Magnetic moments of VBi2FeO6 (C2/c)

The starting structure is that of CoBi2MnO6 (C2), with Co replaced by V, and Mn replaced by Fe.

VASP relaxed the atoms and the lattice in PBE+U, with PBE PAW potentials (O, V_pv, Fe_pv, Bi), a 520 eV cutoff, Gaussian smearing of 0.05 eV, U = 3.25 eV on V d, U = 5.3 eV on Fe d and 5×5×3 k-points along the computed cell's own vectors. r2SCAN was run once at that geometry, with no U, from the same starting spins. The spins are collinear and spin–orbit coupling is left out, so no moment has an orbital part. An atom's moment is the part within a sphere round it, so the atoms' moments needn't add up to the cell's. In a test, such moments on V to Ni lay typically 0.2 to 0.4 μB from measured ordered moments. In a test, a search of spin orders like the one below ended with antiparallel spins for three in four known antiferromagnets, and with parallel ones for seven in eight ferromagnets.

Computing times, on virtual CPUs of a shared Intel Xeon server
Method | k-points | Work | Runs | Total CPU time
PBE+U (VASP) | 5×5×3 | 1 cell of 20 atoms, relaxed | 13 | 7.3 h
r2SCAN (VASP) | 5×5×3 | 1 cell of 20 atoms, fixed geometry | 1 | 69 min
A total includes any relaxation, mostly from another method's geometry, and further runs for band edges, spin states, other properties or references, whose cells and meshes can differ.

The PBE+U formation energy is against the pure elements, each relaxed by the same method but with no U on V or Fe. It includes the fitted corrections of Wang et al. (2021) that the Materials Project uses: −0.687 eV for each O, −1.700 eV for each V and −2.256 eV for each Fe. In a test on known compounds, such values lay typically 0.05 eV per atom from measured enthalpies, and over 0.18 in one case of ten. It doesn't show whether the crystal is stable against other compounds.

Property | Method and value
Net spin moment of the 20-atom cell | PBE+U gives 10.00 μB, r2SCAN gives 10.15 μB
Formation energy | PBE+U gives −1.866 eV/atom
Volume | PBE+U gives 13.02 Å³ per atom

In PBE+U the state given has parallel spins, and a gap at the computed k-points. Its spins started with sizes of 3 μB on V and 5 μB on Fe. The crystal was first relaxed from a start with parallel spins, and two other patterns of signs were then tried at that geometry. The first state is the one given. The nearest other had antiparallel spins that don't cancel, with a net moment of 2.00 μB for this cell, and lay 5 meV per atom of Fe or V above it. So small a difference leaves the true order open. The relaxation kept the symmetry of the atoms and their starting spins. Any distortions of under 0.02 Å were then averaged out. The crystal started in the space group C2 and ended in C2/c.

The crystal is monoclinic (C2/c). Its 20-atom cell in POSCAR format:
VBi2FeO6
1.0
4.8091 -2.8603 -0.0426
4.8091 2.8603 -0.0426
-3.1203 0 9.4958
O V Fe Bi
12 2 2 4
Direct
0.3749 0.9259 0.0957
0.4389 0.8619 0.5957
0.0741 0.6251 0.9043
0.8894 0.4194 0.0912
0.015 0.1263 0.8452
0.9324 0.3764 0.5912
0.498 0.3607 0.6548
0.6393 0.502 0.3452
0.1381 0.5611 0.4043
0.6236 0.0676 0.4088
0.8737 0.985 0.1548
0.5806 0.1106 0.9088
0.9948 0.0052 0
0.5181 0.4819 0.5
0.2565 0.2435 0.75
0.7565 0.7435 0.25
0.688 0.5869 0.89
0.4131 0.312 0.11
0.0999 0.1751 0.39
0.8249 0.9001 0.61

Spin moments in μB, in the same order of atoms:
PBE+U: 0.01 0.01 0.01 0.02 −0.02 0.02 −0.02 −0.02 0.01 0.02 −0.02 0.02 1.10 1.10 3.72 3.72 0.02 0.02 0.02 0.02
r2SCAN: 0.03 0.03 0.03 0.06 −0.01 0.06 −0.01 −0.01 0.03 0.06 −0.01 0.06 1.10 1.10 3.64 3.64 0.02 0.02 0.02 0.02